Relaxed structures: Mo3CrN4

In Mo3CrN4, one N atom in 16 (next to 6 Mo) was replaced by C or O. All runs used one cell of 32 atoms, in which the atoms and the lattice relaxed.

C substituting for N (next to 6 Mo) in Mo3CrN4 (P-6m2), 1 in 16, relaxed in PBE (our DFT code) (doubtful):
{"group": "P3m1", "cell": {"a": 5.648, "c": 11.154}, "sites": [["C", "1a", 0, 0, 0.3752], ["Cr", "1c", "2/3", "1/3", 0.0002], ["Cr", "3d", 0.167, 0.3339, 0.0003], ["Mo", "1c", "2/3", "1/3", 0.242], ["Mo", "1c", "2/3", "1/3", 0.4995], ["Mo", "1c", "2/3", "1/3", 0.7577], ["Mo", "3d", 0.1648, 0.3295, 0.2432], ["Mo", "3d", 0.1665, 0.3331, 0.4997], ["Mo", "3d", 0.1665, 0.3331, 0.758], ["N", "1a", 0, 0, 0.623], ["N", "1b", "1/3", "2/3", 0.1105], ["N", "1b", "1/3", "2/3", 0.8863], ["N", "3d", 0.0006, 0.5003, 0.3763], ["N", "3d", 0.3332, 0.1666, 0.8874], ["N", "3d", 0.3334, 0.1667, 0.1134], ["N", "3d", 0.501, 0.0019, 0.6237]]}

C substituting for N (next to 6 Mo) in Mo3CrN4 (P-6m2), 1 in 16, relaxed in r2SCAN (our DFT code) (doubtful):
{"group": "P3m1", "cell": {"a": 5.621, "c": 11.129}, "sites": [["C", "1a", 0, 0, 0.3757], ["Cr", "1c", "2/3", "1/3", 0.0003], ["Cr", "3d", 0.1671, 0.3341, 0.0005], ["Mo", "1c", "2/3", "1/3", 0.2417], ["Mo", "1c", "2/3", "1/3", 0.4995], ["Mo", "1c", "2/3", "1/3", 0.7579], ["Mo", "3d", 0.1637, 0.3275, 0.243], ["Mo", "3d", 0.1662, 0.3324, 0.7583], ["Mo", "3d", 0.1666, 0.3331, 0.4997], ["N", "1a", 0, 0, 0.6224], ["N", "1b", "1/3", "2/3", 0.1102], ["N", "1b", "1/3", "2/3", 0.8873], ["N", "3d", 0.0007, 0.5003, 0.3765], ["N", "3d", 0.3332, 0.1666, 0.8883], ["N", "3d", 0.3334, 0.1667, 0.1123], ["N", "3d", 0.501, 0.002, 0.6232]]}

O substituting for N (next to 6 Mo) in Mo3CrN4 (P-6m2), 1 in 16, relaxed in PBE (VASP) (doubtful):
{"group": "P3m1", "cell": {"a": 5.637, "c": 11.232}, "sites": [["Cr", "1c", "2/3", "1/3", 0.0002], ["Cr", "3d", 0.1659, 0.3317, 0.9984], ["Mo", "1c", "2/3", "1/3", 0.2424], ["Mo", "1c", "2/3", "1/3", 0.5007], ["Mo", "1c", "2/3", "1/3", 0.7596], ["Mo", "3d", 0.1664, 0.3327, 0.7582], ["Mo", "3d", 0.169, 0.338, 0.5022], ["Mo", "3d", 0.1708, 0.3415, 0.2377], ["N", "1a", 0, 0, 0.6234], ["N", "1b", "1/3", "2/3", 0.1141], ["N", "1b", "1/3", "2/3", 0.8871], ["N", "3d", 0.001, 0.5005, 0.3771], ["N", "3d", 0.0015, 0.5008, 0.625], ["N", "3d", 0.3332, 0.1666, 0.1123], ["N", "3d", 0.3336, 0.1668, 0.8869], ["O", "1a", 0, 0, 0.3791]]}

O substituting for N (next to 6 Mo) in Mo3CrN4 (P-6m2), 1 in 16, relaxed in r2SCAN (our DFT code) (doubtful):
{"group": "P3m1", "cell": {"a": 5.605, "c": 11.203}, "sites": [["Cr", "1c", "2/3", "1/3", 0.0001], ["Cr", "3d", 0.1657, 0.3314, 0.9987], ["Mo", "1c", "2/3", "1/3", 0.242], ["Mo", "1c", "2/3", "1/3", 0.5006], ["Mo", "1c", "2/3", "1/3", 0.7597], ["Mo", "3d", 0.1663, 0.3327, 0.7585], ["Mo", "3d", 0.1689, 0.3377, 0.5021], ["Mo", "3d", 0.171, 0.3419, 0.238], ["N", "1a", 0, 0, 0.6228], ["N", "1b", "1/3", "2/3", 0.1125], ["N", "1b", "1/3", "2/3", 0.8881], ["N", "3d", 0.001, 0.5005, 0.3776], ["N", "3d", 0.0013, 0.5007, 0.6244], ["N", "3d", 0.3333, 0.1667, 0.1111], ["N", "3d", 0.3335, 0.1668, 0.8881], ["O", "1a", 0, 0, 0.3786]]}
